Relaxed structures: TiC

In TiC, one C atom in 16 was replaced by B, N or P. All runs used one cell of 32 atoms, in which the atoms and the lattice relaxed.

B substituting for C in TiC (Fm-3m), 1 in 16, relaxed in PBEsol (GPAW):
{"group": "Im-3m", "cell": {"a": 8.62}, "sites": [["B", "2a", 0, 0, 0], ["C", "6b", 0, 0, 0.5], ["C", "24h", 0, 0.2502, 0.2502], ["Ti", "8c", 0.25, 0.25, 0.25], ["Ti", "12d", 0, 0.25, 0.5], ["Ti", "12e", 0, 0, 0.2548]]}

N substituting for C in TiC (Fm-3m), 1 in 16, relaxed in PBEsol (GPAW):
{"group": "Im-3m", "cell": {"a": 8.588}, "sites": [["C", "6b", 0, 0, 0.5], ["C", "24h", 0, 0.2496, 0.2496], ["N", "2a", 0, 0, 0], ["Ti", "8c", 0.25, 0.25, 0.25], ["Ti", "12d", 0, 0.25, 0.5], ["Ti", "12e", 0, 0, 0.2497]]}

P substituting for C in TiC (Fm-3m), 1 in 16, relaxed in PBEsol (GPAW):
{"group": "Im-3m", "cell": {"a": 8.687}, "sites": [["C", "6b", 0, 0, 0.5], ["C", "24h", 0, 0.2508, 0.2508], ["P", "2a", 0, 0, 0], ["Ti", "8c", 0.25, 0.25, 0.25], ["Ti", "12d", 0, 0.25, 0.5], ["Ti", "12e", 0, 0, 0.2639]]}
